Relaxed structures: SnPt2Se6

In a sheet of SnPt2Se6, a fraction x of the Pt atoms was replaced by Hf. Every composition used one cell of 9 atoms with 2 of these sites, and the atoms and the in-plane lattice relaxed.

A sheet of SnHfPtSe6, relaxed in PBEsol (VASP):
9
Lattice="9.5532 -0.0521 0 -0.7108 3.6685 0 0 0 16.0467" pbc="T T F"
Se 4.731 2.82 6.338
Se 8.14 1.577 6.42
Se 2.302 0.446 6.683
Hf 5.888 1.141 7.984
Sn 8.81 3.61 8.01
Pt 2.852 2.456 8.073
Se 0.85 2.068 9.519
Se 6.683 3.198 9.549
Se 3.956 0.766 9.635

A sheet of SnHf2Se6, relaxed in PBEsol (VASP):
9
Lattice="9.9746 0.0285 0 -0.7113 3.6707 0 0 0 16.08" pbc="T T F"
Se 2.182 0.423 6.355
Se 8.455 1.638 6.535
Se 5.121 2.897 6.529
Hf 2.91 2.468 7.846
Sn 0 0 8.04
Hf 6.353 1.231 8.234
Se 0.809 2.061 9.545
Se 4.142 0.803 9.551
Se 7.081 3.276 9.725
